Relaxed structures: Mn2CoPt2Ni3

In Mn2CoPt2Ni3, every Ni atom was replaced by Fe, Cu or Pd. Each began in the structure of Mn2CoPt2Ni3, and the atoms and the lattice relaxed within its symmetry.

Mn2CoPt2Ni3 (Amm2), spin-polarized, relaxed in PBEsol (VASP):
{"group": "Amm2", "cell": {"a": 3.612, "b": 7.216, "c": 7.397}, "sites": [["Co", "2b", 0.5, 0, 0.7571], ["Mn", "4d", 0, 0.2421, 0.7534], ["Ni", "2a", 0, 0, 0.9921], ["Ni", "4e", 0.5, 0.2446, 0.9968], ["Pt", "2a", 0, 0, 0.5093], ["Pt", "2b", 0.5, 0, 0.2409]]}

Mn2CoPt2Fe3 (Amm2), spin-polarized, relaxed in PBEsol (VASP):
{"group": "Amm2", "cell": {"a": 4.116, "b": 5.906, "c": 8.365}, "sites": [["Co", "2b", 0.5, 0, 0.7441], ["Fe", "2a", 0, 0, 0.0045], ["Fe", "4e", 0.5, 0.2277, 0.9959], ["Mn", "4d", 0, 0.2365, 0.7526], ["Pt", "2a", 0, 0, 0.5001], ["Pt", "2b", 0.5, 0, 0.2543]]}

Mn2CoPt2Cu3 (Amm2), spin-polarized, relaxed in PBEsol (VASP):
{"group": "Amm2", "cell": {"a": 3.684, "b": 7.123, "c": 7.677}, "sites": [["Co", "2b", 0.5, 0, 0.7522], ["Cu", "2a", 0, 0, 0.9966], ["Cu", "4e", 0.5, 0.2443, 0.997], ["Mn", "4d", 0, 0.2392, 0.7532], ["Pt", "2a", 0, 0, 0.5076], ["Pt", "2b", 0.5, 0, 0.2431]]}

Mn2CoPt2Pd3 (Amm2), held on the lattice of Mn2CoPt2Ni3, spin-polarized, relaxed in r2SCAN (VASP):
{"group": "Amm2", "cell": {"a": 3.729, "b": 7.453, "c": 7.355}, "sites": [["Co", "2b", 0.5, 0, 0.7499], ["Mn", "4d", 0, 0.2459, 0.2502], ["Pd", "2a", 0, 0, 0.9857], ["Pd", "4e", 0.5, 0.2481, 0.9991], ["Pt", "2a", 0, 0, 0.516], ["Pt", "2b", 0.5, 0, 0.2499]]}

Mn2CoPt2Pd3 (Amm2), held on the lattice of Mn2CoPt2Ni3, spin-polarized, relaxed in PBEsol (VASP):
{"group": "Amm2", "cell": {"a": 3.612, "b": 7.216, "c": 7.397}, "sites": [["Co", "2b", 0.5, 0, 0.7495], ["Mn", "4d", 0, 0.2456, 0.7502], ["Pd", "2a", 0, 0, 0.9897], ["Pd", "4e", 0.5, 0.2479, 0.9991], ["Pt", "2a", 0, 0, 0.5121], ["Pt", "2b", 0.5, 0, 0.25]]}
